Relaxed structures: Hg

Films of Hg were cut with (0001), (10-10) or (10-11) faces. Each has the bulk's composition, and bare surfaces. The in-plane lattice was held at the bulk's, and all atoms relaxed.

Hg (P63/mmc), relaxed in PBEsol:
{"group": "P6_3/mmc", "cell": {"a": 3.185, "c": 10.679}, "sites": [["Hg", "2a", 0, 0, 0], ["Hg", "2c", "1/3", "2/3", 0.25]]}

The (0001) surface of Hg (P63/mmc), 13.3 Å film, relaxed in PBEsol:
5
Lattice="3.1853 0 0 -1.5926 2.7585 0 0 0 23.68" pbc="T T F"
Hg 0 0 6.471
Hg 1.593 0.92 9.197
Hg 0 0 11.84
Hg 0 1.839 14.483
Hg 0 0 17.209

The (10-10) surface of Hg (P63/mmc), 11.0 Å film, relaxed in PBEsol:
16
Lattice="3.1853 0 0 0 10.6764 0 0 0 23.1152" pbc="T T F"
Hg 0 2.669 6.243
Hg 1.593 5.407 7.23
Hg 1.593 10.608 7.23
Hg 0 8.007 8.306
Hg 1.593 2.669 8.983
Hg 0 5.485 10.128
Hg 0 10.53 10.128
Hg 1.593 8.007 11.455
Hg 0 2.669 11.66
Hg 1.593 0.147 12.987
Hg 1.593 5.191 12.987
Hg 0 8.007 14.132
Hg 1.593 2.669 14.809
Hg 0 0.069 15.885
Hg 0 5.269 15.885
Hg 1.593 8.007 16.872

The (10-11) surface of Hg (P63/mmc), 10.0 Å film, relaxed in PBEsol:
15
Lattice="3.1853 0 0 -1.5926 11.027 0 0 0 21.4583" pbc="T T F"
Hg 0 2.859 6.114
Hg 1.593 5.574 6.679
Hg 1.593 0.369 7.307
Hg 0 8.132 7.388
Hg 1.593 3.291 8.889
Hg 1.593 9.729 9.495
Hg 0 6.048 9.694
Hg 0 1.379 10.729
Hg 1.593 7.738 11.765
Hg 0 4.057 11.963
Hg 0 10.495 12.569
Hg 1.593 5.654 14.071
Hg 1.593 2.389 14.151
Hg 0 8.212 14.779
Hg 1.593 10.927 15.344
